Relaxed structures: BaAgBiTe3

Films of BaAgBiTe3 with (010) faces were cut to different thicknesses. Each has the bulk's composition, and bare surfaces. Indices refer to the conventional cell of the ordered crystal (P21/m). The in-plane lattice was held at the bulk's, and all atoms relaxed.

BaAgBiTe3 (P21/m), relaxed in HSE06:
{"group": "P2_1/m", "cell": {"a": 9.365, "b": 4.565, "c": 10.052, "beta": 103.66}, "sites": [["Ag", "2e", 0.0759, 0.75, 0.083], ["Ba", "2e", 0.1862, 0.75, 0.7528], ["Bi", "2e", 0.3293, 0.25, 0.349], ["Te", "2e", 0.1088, 0.75, 0.3793], ["Te", "2e", 0.2399, 0.25, 0.0232], ["Te", "2e", 0.4408, 0.25, 0.6622]]}

BaAgBiTe3 (P21/m), relaxed in r2SCAN+rVV10:
{"group": "P2_1/m", "cell": {"a": 9.257, "b": 4.552, "c": 10.009, "beta": 103.73}, "sites": [["Ag", "2e", 0.073, 0.75, 0.0804], ["Ba", "2e", 0.1879, 0.75, 0.7547], ["Bi", "2e", 0.3284, 0.25, 0.3496], ["Te", "2e", 0.1045, 0.75, 0.3783], ["Te", "2e", 0.2447, 0.25, 0.0255], ["Te", "2e", 0.4411, 0.25, 0.6665]]}

The (010) surface of BaAgBiTe3 (P21/m), 4.5 Å film, relaxed in HSE06:
12
Lattice="10.0511 -0.0623 0 -2.1517 9.1139 0 0 0 15.2549" pbc="T T F"
Te 3.652 0.854 5.98
Te 2.533 5.048 5.955
Ag 0.971 0.502 6.726
Te 8.126 6.82 6.686
Ba 6.771 1.811 7.187
Bi 5.17 6.135 7.386
Bi 2.729 2.917 7.869
Ba 1.128 7.241 8.068
Ag 6.928 8.55 8.529
Te -0.226 2.231 8.569
Te 5.366 4.004 9.3
Te 4.247 8.198 9.275

The (010) surface of BaAgBiTe3 (P21/m), 4.5 Å film, relaxed in PBEsol:
12
Lattice="9.8747 0.0004 0 -2.0579 8.9632 0 0 0 15.2549" pbc="T T F"
Te 2.708 5.235 5.825
Te 3.587 0.765 5.902
Te 8.047 6.745 6.685
Ag 1.02 0.478 6.838
Ba 6.608 1.818 7.16
Bi 5.158 6.008 7.578
Bi 2.659 2.956 7.677
Ba 1.209 7.146 8.095
Ag 6.797 8.485 8.417
Te -0.23 2.218 8.57
Te 5.109 3.729 9.43
Te 4.23 8.199 9.353

The (010) surface of BaAgBiTe3 (P21/m), 4.5 Å film, relaxed in r2SCAN:
12
Lattice="10.0689 -0.0662 0 -2.1589 9.1505 0 0 0 15.2549" pbc="T T F"
Te 2.562 5.092 5.918
Te 3.654 0.801 5.959
Te 8.14 6.841 6.666
Ag 1.021 0.488 6.822
Ba 6.768 1.845 7.163
Bi 5.182 6.16 7.428
Bi 2.728 2.924 7.827
Ba 1.142 7.239 8.091
Ag 6.889 8.597 8.433
Te -0.23 2.243 8.589
Te 5.348 3.992 9.337
Te 4.256 8.284 9.296

The (010) surface of BaAgBiTe3 (P21/m), 4.5 Å film, relaxed in r2SCAN+rVV10:
12
Lattice="10.0092 -0.0611 0 -2.1424 9.006 0 0 0 15.2549" pbc="T T F"
Te 2.496 4.986 5.946
Te 3.647 0.735 5.963
Te 8.092 6.714 6.652
Ag 1.014 0.488 6.818
Ba 6.754 1.847 7.094
Bi 5.128 6.101 7.397
Bi 2.739 2.844 7.858
Ba 1.113 7.097 8.161
Ag 6.853 8.457 8.437
Te -0.225 2.231 8.603
Te 5.371 3.959 9.309
Te 4.22 8.21 9.292

The (010) surface of BaAgBiTe3 (P21/m), 6.8 Å film, relaxed in HSE06:
18
Lattice="10.0511 -0.0623 0 -2.1517 9.1139 0 0 0 17.5098" pbc="T T F"
Te 7.499 7.897 6.058
Te 2.235 4.913 6.427
Ba 7.35 1.232 6.536
Te 3.818 0.742 6.587
Bi 4.823 5.923 6.772
Ag 1.087 0.947 7.132
Te -0.437 2.657 8.755
Bi 3.279 2.702 8.755
Te 6.121 3.946 8.755
Ba 0.562 6.993 8.755
Te 3.892 7.906 8.755
Ag 7.202 8.008 8.755
Ag 1.087 0.947 10.378
Bi 4.823 5.923 10.738
Te 3.818 0.742 10.923
Ba 7.35 1.232 10.974
Te 2.235 4.913 11.083
Te 7.499 7.897 11.452

The (010) surface of BaAgBiTe3 (P21/m), 6.8 Å film, relaxed in PBEsol:
18
Lattice="9.8747 0.0004 0 -2.0579 8.9632 0 0 0 17.5098" pbc="T T F"
Te 7.472 7.834 6.112
Ba 7.174 1.259 6.535
Te 2.256 4.797 6.505
Te 3.745 0.646 6.592
Bi 4.856 5.925 6.865
Ag 1.104 0.939 7.272
Te -0.466 2.665 8.755
Bi 3.215 2.737 8.755
Te 6.209 3.894 8.755
Ba 0.465 6.789 8.755
Te 3.714 7.939 8.755
Ag 7.054 8.016 8.755
Ag 1.104 0.939 10.237
Bi 4.856 5.925 10.644
Te 3.745 0.646 10.917
Ba 7.174 1.259 10.975
Te 2.256 4.797 11.005
Te 7.472 7.834 11.398

The (010) surface of BaAgBiTe3 (P21/m), 6.8 Å film, relaxed in r2SCAN:
18
Lattice="10.0689 -0.0662 0 -2.1589 9.1505 0 0 0 17.5098" pbc="T T F"
Te 7.551 7.946 6.067
Te 2.235 4.912 6.416
Ba 7.349 1.225 6.526
Te 3.801 0.725 6.565
Bi 4.83 5.95 6.751
Ag 1.098 0.95 7.238
Te -0.482 2.696 8.755
Bi 3.276 2.698 8.755
Te 6.159 3.996 8.755
Ba 0.535 6.993 8.755
Te 3.895 7.944 8.755
Ag 7.235 8.046 8.755
Ag 1.098 0.95 10.272
Bi 4.83 5.95 10.759
Te 3.801 0.725 10.945
Ba 7.349 1.225 10.983
Te 2.235 4.912 11.094
Te 7.551 7.946 11.443

The (010) surface of BaAgBiTe3 (P21/m), 6.8 Å film, relaxed in r2SCAN+rVV10:
18
Lattice="10.0092 -0.0611 0 -2.1424 9.006 0 0 0 17.5098" pbc="T T F"
Te 7.536 7.821 6.083
Te 2.208 4.793 6.426
Ba 7.301 1.231 6.527
Te 3.8 0.676 6.567
Bi 4.802 5.871 6.738
Ag 1.114 0.96 7.259
Te -0.482 2.698 8.755
Bi 3.267 2.67 8.755
Te 6.169 3.985 8.755
Ba 0.471 6.815 8.755
Te 3.825 7.83 8.755
Ag 7.164 7.929 8.755
Ag 1.114 0.96 10.251
Bi 4.802 5.871 10.772
Te 3.8 0.676 10.943
Ba 7.301 1.231 10.983
Te 2.208 4.793 11.083
Te 7.536 7.821 11.427

The (010) surface of BaAgBiTe3 (P21/m), 9.0 Å film, relaxed in HSE06:
24
Lattice="10.0511 -0.0623 0 -2.1517 9.1139 0 0 0 19.7647" pbc="T T F"
Te 7.272 7.977 5.874
Te 3.554 1.023 6.232
Te 2.361 5.155 6.217
Ba 7.091 1.356 6.746
Ag 0.877 0.997 6.9
Bi 5.07 6.205 7.085
Bi 2.971 3.074 8.242
Ba 0.686 7.363 8.27
Te 5.837 3.886 8.811
Ag 7.148 8.394 8.785
Te -0.382 2.334 8.991
Te 4.139 8.119 9.068
Te 3.76 0.932 10.697
Te 8.281 6.718 10.774
Ag 0.751 0.657 10.98
Te 2.062 5.165 10.954
Ba 7.214 1.688 11.495
Bi 4.928 5.978 11.523
Bi 2.829 2.847 12.68
Ag 7.022 8.055 12.864
Ba 0.809 7.696 13.019
Te 5.539 3.897 13.548
Te 4.346 8.029 13.533
Te 0.627 1.074 13.891

The (010) surface of BaAgBiTe3 (P21/m), 9.0 Å film, relaxed in PBEsol:
24
Lattice="9.8747 0.0004 0 -2.0579 8.9632 0 0 0 19.7647" pbc="T T F"
Te 7.332 7.925 5.975
Te 3.532 1.019 6.222
Te 2.492 5.17 6.215
Ba 6.993 1.378 6.797
Ag 0.93 1.045 7.034
Bi 5.15 6.15 7.209
Ba 0.692 7.279 8.227
Bi 2.946 3.062 8.276
Ag 7.076 8.369 8.817
Te 5.829 3.798 8.95
Te -0.351 2.357 9.046
Te 4.144 8.094 9.158
Te 3.672 0.869 10.607
Te 8.168 6.607 10.719
Te 1.988 5.166 10.815
Ag 0.741 0.595 10.948
Ba 7.125 1.685 11.538
Bi 4.871 5.902 11.489
Bi 2.667 2.814 12.556
Ag 6.886 7.919 12.73
Ba 0.824 7.586 12.968
Te 5.325 3.793 13.549
Te 4.285 7.945 13.543
Te 0.485 1.039 13.79

The (010) surface of BaAgBiTe3 (P21/m), 9.0 Å film, relaxed in r2SCAN:
24
Lattice="10.0689 -0.0662 0 -2.1589 9.1505 0 0 0 19.7647" pbc="T T F"
Te 7.382 7.983 5.914
Te 3.571 0.997 6.202
Te 2.413 5.191 6.182
Ba 7.138 1.347 6.73
Ag 0.927 0.984 7.003
Bi 5.128 6.233 7.101
Bi 2.993 3.077 8.205
Ba 0.687 7.369 8.256
Te 5.877 3.88 8.811
Ag 7.193 8.434 8.809
Te -0.383 2.377 8.992
Te 4.186 8.17 9.083
Te 3.724 0.914 10.681
Te 8.293 6.708 10.772
Ag 0.717 0.65 10.956
Te 2.033 5.204 10.954
Ba 7.223 1.716 11.509
Bi 4.917 6.007 11.559
Bi 2.782 2.852 12.663
Ag 6.983 8.1 12.761
Ba 0.772 7.738 13.034
Te 5.497 3.894 13.583
Te 4.338 8.087 13.562
Te 0.528 1.101 13.851

The (010) surface of BaAgBiTe3 (P21/m), 9.0 Å film, relaxed in r2SCAN+rVV10:
24
Lattice="10.0092 -0.0611 0 -2.1424 9.006 0 0 0 19.7647" pbc="T T F"
Te 7.401 7.811 5.956
Te 3.583 0.956 6.218
Te 2.36 5.089 6.19
Ba 7.12 1.346 6.715
Ag 0.939 0.983 7.01
Bi 5.079 6.126 7.099
Bi 2.966 3.015 8.235
Ba 0.643 7.228 8.263
Te 5.857 3.829 8.831
Ag 7.14 8.304 8.824
Te -0.365 2.378 8.982
Te 4.158 8.067 9.083
Te 3.709 0.878 10.682
Te 8.232 6.567 10.783
Ag 0.727 0.64 10.941
Te 2.009 5.116 10.934
Ba 7.224 1.717 11.502
Bi 4.901 5.93 11.53
Bi 2.788 2.819 12.666
Ag 6.927 7.962 12.754
Ba 0.747 7.598 13.05
Te 4.284 7.989 13.547
Te 5.507 3.856 13.575
Te 0.466 1.134 13.809
